Relaxed structures from a DFT study of Be on Ga's site in GaAs (F-43m)

They can include metastable forms, forms that only their symmetry keeps from distorting, and reference structures, such as a clean host or a free molecule. Many lattices were held, and may come from another functional.

A supercell with the defect (32 As, 1 Be and 31 Ga atoms, charge -1), relaxed in r2SCAN:
64
Lattice="0 11.3437 0 -11.3437 0 0 0 0 11.3437" pbc="T T T"
Ga -8.546 2.796 0.026
Ga -5.672 5.671 0
Ga 0 5.67 0
Ga -2.797 8.545 0.026
Ga -5.672 11.342 0
Be 0 11.342 0
As -10.016 1.326 1.328
As -1.327 10.015 1.328
As -4.244 1.414 1.416
As -7.1 4.242 1.412
As -1.416 4.243 1.416
As -9.928 7.098 1.416
As -4.243 7.099 1.412
As -7.099 9.926 1.416
Ga -8.547 0.024 2.797
Ga -11.318 2.796 2.797
Ga -5.672 2.83 2.831
Ga -8.513 5.67 2.831
Ga -2.831 5.671 2.831
Ga -5.672 8.511 2.831
Ga -0.025 8.545 2.797
Ga -2.797 11.317 2.797
As -7.1 1.411 4.243
As -1.416 1.414 4.245
As -9.932 4.242 4.243
As -1.412 7.099 4.243
As -9.927 9.926 4.245
As -4.243 9.93 4.243
As -4.252 4.251 4.252
As -7.091 7.09 4.252
Ga -8.513 2.83 5.672
Ga -2.831 2.83 5.672
Ga -5.672 5.67 5.672
Ga 0 5.671 5.672
Ga -8.513 8.511 5.672
Ga -2.831 8.511 5.672
Ga -5.672 11.342 5.672
Ga 0 11.342 5.672
As -9.928 1.414 7.099
As -4.243 1.411 7.1
As -1.412 4.242 7.1
As -7.091 4.251 7.092
As -9.932 7.099 7.1
As -4.252 7.09 7.091
As -7.1 9.93 7.1
As -1.416 9.926 7.099
Ga -2.797 0.024 8.547
Ga -5.672 2.83 8.513
Ga -0.025 2.796 8.547
Ga -8.513 5.67 8.513
Ga -2.831 5.671 8.513
Ga -11.318 8.545 8.547
Ga -5.672 8.511 8.513
Ga -8.547 11.317 8.547
As -7.099 1.414 9.928
As -9.928 4.243 9.928
As -4.243 4.242 9.932
As -7.1 7.099 9.932
As -1.416 7.098 9.928
As -4.244 9.926 9.928
As -1.328 1.326 10.016
As -10.016 10.015 10.016
Ga -2.797 2.796 11.318
Ga -8.547 8.545 11.318

A supercell with the defect (108 As, 1 Be and 107 Ga atoms, charge -1), relaxed in r2SCAN:
216
Lattice="0 17.0155 0 -17.0155 0 0 0 0 17.0155" pbc="T T T"
Ga -11.356 0 0
Ga -5.659 0 0
Ga -14.224 2.792 0.029
Ga -8.508 2.833 0
Ga -11.355 5.66 0.003
Ga 0 5.659 0
Ga -14.183 8.508 0
Ga -8.507 8.508 0
Ga -2.832 8.508 0
Ga -5.66 11.356 0.002
Ga 0.001 11.357 -0.001
Ga -8.507 14.183 0
Ga -2.79 14.226 0.026
As -15.692 1.324 1.328
As -1.321 15.694 1.321
As -9.929 1.416 1.417
As -4.24 1.416 1.416
As -12.779 4.237 1.413
As -1.416 4.24 1.416
As -7.087 4.251 1.418
As -15.599 7.086 1.417
As -9.93 7.086 1.416
As -4.251 7.087 1.417
As -12.765 9.928 1.418
As -7.085 9.93 1.415
As -1.417 9.929 1.417
As -15.6 12.776 1.415
As -9.929 12.765 1.417
As -4.236 12.78 1.41
As -12.776 15.6 1.416
As -7.086 15.599 1.417
Ga -14.223 0.027 2.792
Ga -8.507 0 2.832
Ga -16.989 2.793 2.792
Ga -11.352 2.834 2.834
Ga -5.662 2.828 2.828
Ga -14.181 5.663 2.835
Ga -8.507 5.67 2.833
Ga -2.828 5.662 2.828
Ga -11.346 8.508 2.833
Ga -5.669 8.508 2.833
Ga 0 8.508 2.832
Ga -8.507 11.347 2.833
Ga -14.188 11.354 2.827
Ga -2.833 11.354 2.833
Ga -11.354 14.188 2.828
Ga -5.662 14.182 2.834
Ga -0.026 14.226 2.79
Ga -2.79 16.989 2.79
As -12.778 1.412 4.238
As -1.415 1.416 4.24
As -15.604 4.237 4.238
As -1.41 12.78 4.236
As -15.6 15.6 4.24
As -4.236 15.605 4.236
As -7.087 1.417 4.251
As -9.927 4.252 4.252
As -4.251 4.251 4.251
As -12.764 7.088 4.252
As -7.089 7.089 4.252
As -1.417 7.087 4.251
As -15.598 9.929 4.251
As -9.926 9.927 4.252
As -4.251 9.928 4.251
As -12.765 12.764 4.251
As -7.088 12.764 4.251
As -9.929 15.598 4.251
Ga -11.355 0.003 5.661
Ga 0.001 0 5.659
Ga -14.181 2.834 5.664
Ga -8.507 2.833 5.669
Ga -2.827 2.828 5.662
Ga -17.013 5.661 5.661
Ga -11.345 5.67 5.671
Ga -5.668 5.669 5.668
Ga -14.182 8.508 5.669
Ga -8.507 8.508 5.67
Ga -2.833 8.508 5.669
Ga -11.347 11.347 5.668
Ga -5.67 11.346 5.67
Ga -0.002 11.356 5.66
Ga -14.188 14.188 5.661
Ga -8.507 14.182 5.669
Ga -2.833 14.182 5.662
Ga -5.66 17.013 5.66
As -15.599 1.417 7.087
As -9.93 1.416 7.086
As -4.251 1.417 7.087
As -12.764 4.251 7.089
As -7.089 4.252 7.089
As -1.418 4.251 7.087
As -15.6 7.086 7.086
As -9.926 7.089 7.09
As -4.252 7.089 7.089
As -12.763 9.926 7.089
As -7.089 9.926 7.089
As -1.415 9.93 7.085
As -15.598 12.765 7.087
As -9.926 12.763 7.089
As -4.251 12.765 7.087
As -12.765 15.598 7.087
As -7.085 15.6 7.085
As -1.417 15.599 7.086
Ga -14.183 0 8.508
Ga -8.507 0 8.507
Ga -2.832 0 8.507
Ga -11.347 2.833 8.509
Ga -5.669 2.833 8.507
Ga 0 2.833 8.508
Ga -14.183 5.669 8.509
Ga -8.508 5.67 8.508
Ga -2.833 5.67 8.507
Ga -11.345 8.508 8.508
Ga -5.67 8.508 8.507
Ga 0 8.508 8.507
Ga -14.182 11.346 8.507
Ga -8.507 11.345 8.507
Ga -2.833 11.347 8.507
Ga -11.346 14.182 8.507
Ga -5.669 14.182 8.507
Ga 0 14.183 8.507
As -12.765 1.417 9.93
As -7.086 1.416 9.93
As -1.417 1.417 9.93
As -15.599 4.25 9.93
As -9.927 4.252 9.927
As -4.252 4.252 9.927
As -12.764 7.088 9.927
As -7.09 7.089 9.926
As -1.416 7.086 9.93
As -15.6 9.929 9.93
As -9.926 9.926 9.926
As -4.252 9.927 9.926
As -12.764 12.763 9.927
As -7.089 12.763 9.926
As -1.417 12.765 9.929
As -15.599 15.598 9.93
As -9.93 15.6 9.93
As -4.251 15.598 9.929
Ga -8.509 2.833 11.347
Ga -11.348 5.668 11.348
Ga -5.671 5.67 11.345
Ga -14.183 8.507 11.347
Ga -8.508 8.508 11.345
Ga -2.833 8.508 11.346
Ga -11.345 11.345 11.345
Ga -5.668 11.347 11.347
Ga -8.507 14.182 11.346
Ga -5.661 0.003 11.355
Ga 0 0 11.356
Ga -14.189 2.827 11.355
Ga -2.835 2.835 11.352
Ga -0.003 5.66 11.355
Ga -17.013 11.355 11.355
Ga -14.181 14.181 11.352
Ga -2.828 14.188 11.353
Ga -11.355 17.012 11.355
As -15.601 1.414 12.778
As -9.93 1.417 12.765
As -4.238 1.412 12.778
As -1.413 4.237 12.779
As -12.765 4.25 12.765
As -7.089 4.251 12.764
As -15.599 7.086 12.765
As -9.927 7.088 12.764
As -4.252 7.088 12.764
As -12.764 9.927 12.764
As -7.089 9.926 12.763
As -1.418 9.928 12.765
As -15.604 12.778 12.778
As -9.927 12.763 12.764
As -4.251 12.764 12.765
As -12.779 15.603 12.779
As -7.087 15.598 12.765
As -1.416 15.6 12.776
Ga -8.508 0 14.183
Ga -2.792 0.027 14.223
Ga -11.355 2.827 14.189
Ga -5.664 2.834 14.181
Ga -0.029 2.792 14.224
Ga -14.189 5.661 14.189
Ga -8.509 5.669 14.183
Ga -2.835 5.663 14.181
Ga -11.347 8.507 14.183
Ga -5.669 8.508 14.182
Ga 0 8.508 14.183
Ga -8.507 11.346 14.182
Ga -14.181 11.352 14.181
Ga -2.827 11.354 14.188
Ga -16.989 14.223 14.223
Ga -11.352 14.181 14.181
Ga -5.662 14.188 14.188
Ga -14.224 16.986 14.224
As -12.778 1.414 15.601
As -7.087 1.417 15.599
As -15.601 4.238 15.601
As -4.238 4.237 15.604
As -9.93 4.25 15.599
As -12.765 7.086 15.599
As -7.086 7.086 15.6
As -1.417 7.086 15.599
As -15.599 9.929 15.599
As -9.93 9.929 15.6
As -4.251 9.929 15.598
As -12.778 12.778 15.604
As -7.087 12.765 15.598
As -1.416 12.776 15.6
As -9.93 15.598 15.599
As -4.24 15.6 15.6
As -1.328 1.324 15.692
As -15.692 15.688 15.692
Be -17.011 0.005 17.011
Ga -2.792 2.793 16.989
Ga -5.661 5.661 17.013
Ga -11.355 11.355 17.013
Ga -14.223 14.223 16.989

A supercell with the defect (32 As, 1 Be and 31 Ga atoms, charge -1), relaxed in HSE06 with r2SCAN's correction to the forces for the k-mesh:
64
Lattice="0 11.3332 0 -11.3332 0 0 0 0 11.3332" pbc="T T T"
Ga -5.667 -0.001 0
Ga -8.54 2.793 0.025
Ga -5.667 5.666 0
Ga 0 5.666 0
Ga -2.794 8.539 0.026
Be -0.001 11.332 0.001
As -10.008 1.325 1.324
As -1.325 10.008 1.325
As -4.24 1.415 1.414
As -7.094 4.24 1.41
As -1.414 4.241 1.414
As -9.918 7.093 1.414
As -4.239 7.094 1.41
As -7.093 9.919 1.415
Ga -8.54 0.025 2.794
Ga -11.308 2.793 2.794
Ga -5.667 2.828 2.828
Ga -8.505 5.666 2.828
Ga -2.829 5.666 2.829
Ga -5.667 8.505 2.829
Ga -0.026 8.539 2.794
Ga -2.794 11.307 2.794
As -7.094 1.411 4.239
As -1.414 1.415 4.24
As -9.922 4.24 4.239
As -4.248 4.248 4.248
As -7.085 7.085 4.248
As -1.41 7.094 4.239
As -9.918 9.919 4.24
As -4.239 9.923 4.239
Ga -5.667 0 5.667
Ga 0 -0.001 5.667
Ga -8.505 2.828 5.667
Ga -2.828 2.828 5.667
Ga -5.667 5.666 5.667
Ga 0 5.666 5.667
Ga -8.505 8.505 5.667
Ga -2.829 8.505 5.667
As -9.918 1.415 7.092
As -4.239 1.411 7.094
As -7.085 4.249 7.085
As -1.41 4.24 7.094
As -9.922 7.095 7.094
As -4.248 7.085 7.085
As -7.094 9.923 7.094
As -1.415 9.919 7.093
Ga -2.794 0.025 8.54
Ga -5.667 2.828 8.505
Ga -0.025 2.793 8.54
Ga -8.505 5.667 8.505
Ga -2.828 5.666 8.505
Ga -11.308 8.539 8.54
Ga -5.667 8.505 8.505
Ga -8.54 11.308 8.54
As -7.092 1.415 9.918
As -9.918 4.241 9.918
As -4.239 4.24 9.922
As -7.094 7.095 9.922
As -1.414 7.093 9.918
As -4.24 9.919 9.918
As -1.324 1.325 10.008
As -10.008 10.009 10.008
Ga -2.794 2.793 11.308
Ga -8.54 8.539 11.308

A supercell with the defect (32 As, 1 Be and 31 Ga atoms, charge -1), relaxed in PBEsol with r2SCAN's correction to the forces for the k-mesh:
64
Lattice="0 11.3667 0 -11.3667 0 0 0 0 11.3667" pbc="T T T"
Ga -5.684 -0.001 0
Ga -8.567 2.799 0.028
Ga -5.684 5.683 0.001
Ga 0 5.683 0
Ga -2.799 8.568 0.027
As -10.047 1.32 1.32
As -1.316 10.051 1.316
As -4.252 1.419 1.419
As -7.116 4.251 1.414
As -1.419 4.253 1.419
As -9.948 7.115 1.419
As -4.249 7.118 1.413
As -7.114 9.948 1.419
Ga -8.567 0.026 2.8
Ga -11.341 2.799 2.8
Ga -5.684 2.836 2.837
Ga -8.531 5.683 2.837
Ga -2.837 5.684 2.837
Ga -5.683 8.53 2.837
Ga -0.027 8.568 2.799
Ga -2.799 11.34 2.799
As -7.116 1.414 4.25
As -1.413 7.118 4.249
As -4.249 9.954 4.249
As -1.419 1.419 4.252
As -9.953 4.25 4.25
As -4.26 4.261 4.261
As -7.105 7.106 4.261
As -9.948 9.948 4.252
Ga -5.684 0 5.683
Ga 0 -0.001 5.684
Ga -8.531 2.835 5.684
Ga -2.837 2.836 5.684
Ga -5.684 5.682 5.684
Ga -0.001 5.683 5.684
Ga -8.531 8.529 5.684
Ga -2.837 8.53 5.683
As -9.948 1.418 7.115
As -4.25 1.414 7.116
As -7.106 4.26 7.106
As -1.414 4.251 7.116
As -9.953 7.117 7.116
As -4.261 7.106 7.105
As -1.419 9.948 7.114
As -7.116 9.953 7.116
Ga -5.684 2.835 8.531
Ga -8.531 5.683 8.531
Ga -2.837 5.683 8.531
Ga -5.684 8.529 8.531
Ga -2.8 0.026 8.567
Ga -0.028 2.799 8.567
Ga -11.341 8.567 8.567
Ga -8.567 11.338 8.567
As -7.115 1.418 9.948
As -9.948 4.251 9.948
As -1.419 7.115 9.948
As -4.252 9.948 9.948
As -1.321 1.32 10.046
As -4.25 4.251 9.953
As -7.116 7.117 9.953
As -10.047 10.046 10.047
Ga -2.8 2.799 11.341
Ga -8.567 8.567 11.341
Be -11.363 0.003 11.363
